ZrRh3B2 (P6/mmm)

This crystal was built from YCo3B2 (P6/mmm) by replacing Y by Zr, then replacing Co by Rh.

How was it computed?
We optimised the atoms and lattice with plane-wave PBE in Quantum ESPRESSO, keeping the symmetry. For comparison we relaxed it with the machine-learned potential SevenNet-l3i5.

Computing times, on virtual CPUs of a shared server
Method | k-points | One run
PBE (Quantum ESPRESSO) | 9×9×12 | 91 s on 2 CPUs
SevenNet-l3i5 | n/a | under 1 s on 1 CPU
One run is the wall time to compute the 6-atom cell from scratch, at fixed geometry with those k-points, plus any analysis of its bands, orbitals and charges, which differs between methods.

The density of states is a broadened average over interpolated bands, and can be 20% or more from the value at the Fermi level itself.

Where are the atoms?
data_ZrRh3B2
_symmetry_space_group_name_H-M 'P6/mmm'
_symmetry_Int_Tables_number 191
_cell_length_a 5.374
_cell_length_b 5.374
_cell_length_c 3.06
_cell_angle_alpha 90
_cell_angle_beta 90
_cell_angle_gamma 120
loop_
_atom_site_label
_atom_site_fract_x
_atom_site_fract_y
_atom_site_fract_z
B1 0.3333 0.6667 0
Rh1 0 0.5 0.5
Zr1 0 0 0

What is known of its stability?
At 0 K, SevenNet-l3i5 finds it unstable, with imaginary vibration in a supercell of 48 atoms (down to 64i cm⁻¹).

What does the calculation predict?
Property | PBE | SevenNet-l3i5
Formation energy (eV/atom) | −0.633 | −0.603
Volume per atom (Å³) | 12.76 | 12.86
Bulk modulus (GPa) | n/a | 231
Density of states at E_F (states/eV per atom) | 0.40 | n/a

It has no band gap in PBE, and the states at the Fermi level are mainly Rh d and Zr d.